Crystal record: HfCo2Ga (P42/mmc)

HfCo2Ga was modelled from HfCo2Ga (Fm-3m) by rearranging the Ga and Hf atoms into a pattern of space group P42/mmc.

Method
PBEsol: plane-wave DFT (VASP), gave the structure
PET-OMat-S: machine-learned potential, relaxed for itself
SCAN+rVV10: meta-GGA DFT (VASP), at the PBEsol geometry

Computing times, on virtual CPUs of a shared Intel Xeon server
Method | k-points | One run
PBEsol (VASP) | 5×5×5 | not given
SCAN+rVV10 (VASP) | 5×5×5 | not given
r2SCAN (VASP) | 5×5×5 | not given
PET-OMat-S | n/a | under 1 s on 1 CPU
PBEsol+DMFT (w2dynamics) | 6×6×6 | 15 min on 8 CPUs
One run is the wall time to compute the 16-atom cell from scratch, at fixed geometry with those k-points, plus any analysis of its bands, orbitals and charges, which differs between methods. DMFT's k-points and times are for primitive cells, which can have fewer atoms, and one run covers its bands and all the iterations of its loop.

The anisotropy is the energy with the spins across an axis, as a mean over such directions, less that with them along it. Here that axis is the crystal's main axis of symmetry. It is the spin-orbit part alone, with no dipolar or shape energy, for a perfectly ordered crystal at 0 K, from the magnetic force theorem on a finer k-mesh than the one listed (in the first method, 11×11×11). In tests on 17 metals, PBEsol gave the measured sign for 16, but came within a factor of two for only 10. SCAN+rVV10 is the meta-GGA SCAN with nonlocal correlation for dispersion forces. The spins were started parallel, and another order may lie lower.

Structure
Tetragonal, P42/mmc (No. 131), with a = 5.954 Å, c = 5.984 Å
Co 8n (0.257, 0.257, 1/4)
Ga 2c (0, 1/2, 0), 2b (1/2, 1/2, 0)
Hf 2a (0, 0, 0), 2d (1/2, 0, 0)

Properties
Method | Formation energy (eV/atom) | Spin moment per atom (μB) | Volume per atom (Å³) | Magnetocrystalline anisotropy (positive for an easy axis), in meV/atom
PBEsol | −0.395 | 0.18 | 13.26 | 0.036
PET-OMat-S | −0.370 | n/a | 13.89 | n/a
SCAN+rVV10 | n/a | 0.33 | n/a | n/a

It has no band gap in PBEsol, and the states at the Fermi level are mainly Co d. Dynamical mean-field theory (PBEsol+DMFT in w2dynamics; U = 7.3 eV and J = 0.88 eV on Co d) describes the paramagnet at 600 K. Such results depend on U and J. The paramagnet is a Fermi liquid. It has a mass enhancement of 1.5 and no large unscreened d moment.

Experiment
A sample of this composition has been made, with a cell that fits Fm-3m (quoted by Kandpal, 2006).

Stability
At 0 K, PET-OMat-S finds no imaginary vibration at the zone centre. In PBEsol another ordering, of space group Fm-3m, lies 131 meV/atom lower.